Relaxed structures: HgZn6Te7

In HgZn6Te7, every Zn atom was replaced by Be, Mg, Mn or Cd. Each began in the structure of HgZn6Te7, and the atoms and the lattice relaxed within its symmetry.

HgZn6Te7 (I-4m2), relaxed in PBEsol (VASP):
{"group": "I-4m2", "cell": {"a": 4.332, "c": 43.052}, "sites": [["Hg", "2b", 0, 0, 0.5], ["Te", "2c", 0, 0.5, 0.25], ["Te", "4f", 0, 0.5, 0.1104], ["Te", "4f", 0, 0.5, 0.5409], ["Te", "4f", 0, 0.5, 0.6802], ["Zn", "4e", 0, 0, 0.0755], ["Zn", "4e", 0, 0, 0.2151], ["Zn", "4e", 0, 0, 0.3547]]}

HgBe6Te7 (I-4m2), relaxed in PBEsol (VASP):
{"group": "I-4m2", "cell": {"a": 4.036, "c": 40.684}, "sites": [["Be", "4e", 0, 0, 0.0798], ["Be", "4e", 0, 0, 0.216], ["Be", "4e", 0, 0, 0.3519], ["Hg", "2b", 0, 0, 0.5], ["Te", "2c", 0, 0.5, 0.25], ["Te", "4f", 0, 0.5, 0.114], ["Te", "4f", 0, 0.5, 0.5468], ["Te", "4f", 0, 0.5, 0.682]]}

HgMg6Te7 (I-4m2), relaxed in PBEsol (VASP):
{"group": "I-4m2", "cell": {"a": 4.57, "c": 44.995}, "sites": [["Hg", "2b", 0, 0, 0.5], ["Mg", "4e", 0, 0, 0.072], ["Mg", "4e", 0, 0, 0.2144], ["Mg", "4e", 0, 0, 0.3568], ["Te", "2c", 0, 0.5, 0.25], ["Te", "4f", 0, 0.5, 0.1076], ["Te", "4f", 0, 0.5, 0.5367], ["Te", "4f", 0, 0.5, 0.6788]]}

HgMn6Te7 (I-4m2), spin-polarized, relaxed in PBEsol (VASP):
{"group": "I-4m2", "cell": {"a": 4.449, "c": 43.618}, "sites": [["Hg", "2b", 0, 0, 0.5], ["Mn", "4e", 0, 0, 0.0738], ["Mn", "4e", 0, 0, 0.2148], ["Mn", "4e", 0, 0, 0.3558], ["Te", "2c", 0, 0.5, 0.25], ["Te", "4f", 0, 0.5, 0.109], ["Te", "4f", 0, 0.5, 0.5396], ["Te", "4f", 0, 0.5, 0.6795]]}

HgCd6Te7 (I-4m2), relaxed in PBEsol (VASP):
{"group": "I-4m2", "cell": {"a": 4.599, "c": 45.449}, "sites": [["Cd", "4e", 0, 0, 0.0716], ["Cd", "4e", 0, 0, 0.2143], ["Cd", "4e", 0, 0, 0.357], ["Hg", "2b", 0, 0, 0.5], ["Te", "2c", 0, 0.5, 0.25], ["Te", "4f", 0, 0.5, 0.1073], ["Te", "4f", 0, 0.5, 0.5359], ["Te", "4f", 0, 0.5, 0.6786]]}

HgMn6Te7 (I-4m2), held on the lattice of HgZn6Te7, spin-polarized, relaxed in r2SCAN (VASP):
{"group": "I-4m2", "cell": {"a": 4.366, "c": 43.366}, "sites": [["Hg", "2b", 0, 0, 0.5], ["Mn", "4e", 0, 0, 0.0731], ["Mn", "4e", 0, 0, 0.2146], ["Mn", "4e", 0, 0, 0.3563], ["Te", "2c", 0, 0.5, 0.25], ["Te", "4f", 0, 0.5, 0.1083], ["Te", "4f", 0, 0.5, 0.5386], ["Te", "4f", 0, 0.5, 0.6792]]}

HgMn6Te7 (I-4m2), held on the lattice of HgZn6Te7, spin-polarized, relaxed in PBEsol (VASP):
{"group": "I-4m2", "cell": {"a": 4.335, "c": 43.008}, "sites": [["Hg", "2b", 0, 0, 0.5], ["Mn", "4e", 0, 0, 0.0742], ["Mn", "4e", 0, 0, 0.2149], ["Mn", "4e", 0, 0, 0.3555], ["Te", "2c", 0, 0.5, 0.25], ["Te", "4f", 0, 0.5, 0.1093], ["Te", "4f", 0, 0.5, 0.54], ["Te", "4f", 0, 0.5, 0.6796]]}
